Relaxed structures: ScRh2PtB

One point defect at a time was put into ScRh2PtB: Pt-on-Rh antisite; Rh-on-Pt antisite. The perfect cell has 30 atoms. Its lattice was held, and the atoms relaxed.

A neutral Pt-on-Rh antisite in ScRh2PtB (P4/mmm), 30-atom cell, relaxed in r2SCAN:
{"group": "C2/m", "cell": {"a": 11.668, "b": 8.253, "c": 9.223, "beta": 108.41}, "sites": [["B", "2a", 0, 0, 0], ["B", "2b", 0, 0.5, 0], ["B", "4i", 0.1665, 0, 0.667], ["B", "4i", 0.1694, 0.5, 0.6694], ["Pt", "2d", 0, 0.5, 0.5], ["Pt", "4i", 0.0827, 0, 0.8328], ["Pt", "4i", 0.0837, 0.5, 0.8343], ["Pt", "4i", 0.2484, 0, 0.4992], ["Rh", "2c", 0, 0, 0.5], ["Rh", "4g", 0, 0.2501, 0], ["Rh", "4i", 0.1664, 0, 0.1656], ["Rh", "4i", 0.1671, 0.5, 0.1668], ["Rh", "8j", 0.1655, 0.2502, 0.6656], ["Sc", "4e", 0.25, 0.25, 0], ["Sc", "8j", 0.0848, 0.2476, 0.3307]]}

A neutral Pt-on-Rh antisite in ScRh2PtB (P4/mmm), 30-atom cell, relaxed in PBEsol:
{"group": "C2/m", "cell": {"a": 11.614, "b": 8.208, "c": 9.184, "beta": 108.49}, "sites": [["B", "2a", 0, 0, 0], ["B", "2b", 0, 0.5, 0], ["B", "4i", 0.1665, 0, 0.6669], ["B", "4i", 0.1694, 0.5, 0.6694], ["Pt", "2d", 0, 0.5, 0.5], ["Pt", "4i", 0.0828, 0, 0.8329], ["Pt", "4i", 0.0837, 0.5, 0.8343], ["Pt", "4i", 0.2486, 0, 0.4993], ["Rh", "2c", 0, 0, 0.5], ["Rh", "4g", 0, 0.2501, 0], ["Rh", "4i", 0.1664, 0, 0.1656], ["Rh", "4i", 0.1671, 0.5, 0.1667], ["Rh", "8j", 0.1656, 0.2502, 0.6657], ["Sc", "4e", 0.25, 0.25, 0], ["Sc", "8j", 0.0847, 0.2477, 0.3307]]}

A neutral Rh-on-Pt antisite in ScRh2PtB (P4/mmm), 30-atom cell, relaxed in r2SCAN:
{"group": "C2/m", "cell": {"a": 11.668, "b": 8.253, "c": 9.223, "beta": 108.41}, "sites": [["B", "4i", 0.0818, 0.5, 0.3367], ["B", "4i", 0.0836, 0, 0.3332], ["B", "4i", 0.2493, 0.5, 0.0011], ["Pt", "2c", 0, 0, 0.5], ["Pt", "4i", 0.1676, 0.5, 0.1692], ["Pt", "4i", 0.1677, 0, 0.1668], ["Rh", "2d", 0, 0.5, 0.5], ["Rh", "4e", 0.25, 0.25, 0], ["Rh", "4i", 0.0823, 0.5, 0.8349], ["Rh", "4i", 0.0829, 0, 0.8341], ["Rh", "4i", 0.2498, 0, 0.5004], ["Rh", "8j", 0.084, 0.25, 0.3326], ["Sc", "4g", 0, 0.2505, 0], ["Sc", "8j", 0.1639, 0.2536, 0.6642]]}

A neutral Rh-on-Pt antisite in ScRh2PtB (P4/mmm), 30-atom cell, relaxed in PBEsol:
{"group": "C2/m", "cell": {"a": 11.614, "b": 8.208, "c": 9.184, "beta": 108.49}, "sites": [["B", "4i", 0.0818, 0.5, 0.3366], ["B", "4i", 0.0836, 0, 0.3332], ["B", "4i", 0.2493, 0.5, 0.0011], ["Pt", "2c", 0, 0, 0.5], ["Pt", "4i", 0.1675, 0.5, 0.1692], ["Pt", "4i", 0.1677, 0, 0.1668], ["Rh", "2d", 0, 0.5, 0.5], ["Rh", "4e", 0.25, 0.25, 0], ["Rh", "4i", 0.0824, 0.5, 0.8348], ["Rh", "4i", 0.0829, 0, 0.834], ["Rh", "4i", 0.2498, 0, 0.5004], ["Rh", "8j", 0.084, 0.2501, 0.3327], ["Sc", "4g", 0, 0.2504, 0], ["Sc", "8j", 0.164, 0.2535, 0.6643]]}
